Relaxed structures: NiRe2O8

In NiRe2O8, one Re atom in 6 was replaced by Mo, Tc or W. All runs used one cell of 33 atoms, in which the atoms and the lattice relaxed.

Mo substituting for Re in NiRe2O8 (P-3m1), 1 in 6, spin-polarized, relaxed in r2SCAN+rVV10:
{"group": "R3", "cell": {"a": 9.749, "c": 17.885}, "sites": [["Mo", "3a", 0, 0, 0.7629], ["Ni", "9b", 0.0048, 0.6672, 0.3343], ["O", "3a", 0, 0, 0.1913], ["O", "3a", 0, 0, 0.5251], ["O", "3a", 0, 0, 0.8591], ["O", "9b", 0.0018, 0.8334, 0.0639], ["O", "9b", 0.002, 0.5002, 0.9351], ["O", "9b", 0.004, 0.3336, 0.8085], ["O", "9b", 0.1619, 0.6676, 0.3959], ["O", "9b", 0.1636, 0.8299, 0.9372], ["O", "9b", 0.1664, 0.8323, 0.6019], ["O", "9b", 0.1665, 0.668, 0.0644], ["Re", "3a", 0, 0, 0.0956], ["Re", "3a", 0, 0, 0.4295], ["Re", "9b", 0.0011, 0.3368, 0.5708]]}

Mo substituting for Re in NiRe2O8 (P-3m1), 1 in 6, spin-polarized, relaxed in rVV10:
{"group": "R3", "cell": {"a": 9.872, "c": 18.049}, "sites": [["Mo", "3a", 0, 0, 0.4294], ["Ni", "9b", 0.005, 0.6671, 0.0011], ["O", "3a", 0, 0, 0.1925], ["O", "3a", 0, 0, 0.526], ["O", "3a", 0, 0, 0.8587], ["O", "9b", 0.0003, 0.5034, 0.2703], ["O", "9b", 0.0011, 0.8326, 0.7309], ["O", "9b", 0.002, 0.5006, 0.6017], ["O", "9b", 0.0041, 0.334, 0.4745], ["O", "9b", 0.1618, 0.6678, 0.063], ["O", "9b", 0.1652, 0.8317, 0.2681], ["O", "9b", 0.1663, 0.6686, 0.7314], ["Re", "3a", 0, 0, 0.0963], ["Re", "3a", 0, 0, 0.7625], ["Re", "9b", 0.0012, 0.3366, 0.2373]]}

Tc substituting for Re in NiRe2O8 (P-3m1), 1 in 6, spin-polarized, relaxed in r2SCAN+rVV10:
{"group": "R3", "cell": {"a": 9.762, "c": 17.919}, "sites": [["Ni", "9b", 0.0002, 0.6677, 0.3335], ["O", "3a", 0, 0, 0.1914], ["O", "3a", 0, 0, 0.5233], ["O", "3a", 0, 0, 0.8582], ["O", "9b", 0.0003, 0.5011, 0.2695], ["O", "9b", 0.0005, 0.3322, 0.8087], ["O", "9b", 0.0006, 0.834, 0.3972], ["O", "9b", 0.0009, 0.833, 0.0643], ["O", "9b", 0.166, 0.8322, 0.2687], ["O", "9b", 0.1664, 0.8329, 0.9363], ["O", "9b", 0.1666, 0.6678, 0.3975], ["Re", "3a", 0, 0, 0.0958], ["Re", "3a", 0, 0, 0.7626], ["Re", "9b", 0.0003, 0.3334, 0.5709], ["Tc", "3a", 0, 0, 0.4287]]}

Tc substituting for Re in NiRe2O8 (P-3m1), 1 in 6, spin-polarized, relaxed in rVV10:
{"group": "R3", "cell": {"a": 9.879, "c": 18.095}, "sites": [["Ni", "9b", 0.0002, 0.668, 0.6669], ["O", "3a", 0, 0, 0.192], ["O", "3a", 0, 0, 0.5253], ["O", "3a", 0, 0, 0.857], ["O", "9b", 0.0001, 0.8332, 0.7306], ["O", "9b", 0.0004, 0.332, 0.1415], ["O", "9b", 0.0004, 0.501, 0.9362], ["O", "9b", 0.0005, 0.8322, 0.3978], ["O", "9b", 0.0009, 0.5019, 0.6028], ["O", "9b", 0.1652, 0.8318, 0.6017], ["O", "9b", 0.1663, 0.6685, 0.731], ["Re", "3a", 0, 0, 0.096], ["Re", "3a", 0, 0, 0.4293], ["Re", "9b", 0.0004, 0.3334, 0.9042], ["Tc", "3a", 0, 0, 0.762]]}

W substituting for Re in NiRe2O8 (P-3m1), 1 in 6, spin-polarized, relaxed in r2SCAN+rVV10 (doubtful):
{"group": "R3", "cell": {"a": 9.753, "c": 17.875}, "sites": [["Ni", "9b", 0.0043, 0.6674, 0.3342], ["O", "3a", 0, 0, 0.1912], ["O", "3a", 0, 0, 0.5254], ["O", "3a", 0, 0, 0.8603], ["O", "9b", 0.0007, 0.3375, 0.475], ["O", "9b", 0.0015, 0.4998, 0.935], ["O", "9b", 0.0027, 0.8338, 0.0639], ["O", "9b", 0.1615, 0.6679, 0.3958], ["O", "9b", 0.1637, 0.8299, 0.9371], ["O", "9b", 0.1663, 0.8324, 0.6022], ["O", "9b", 0.1669, 0.6684, 0.0644], ["Re", "3a", 0, 0, 0.0955], ["Re", "3a", 0, 0, 0.4296], ["Re", "9b", 0.0016, 0.337, 0.5708], ["W", "3a", 0, 0, 0.7629]]}
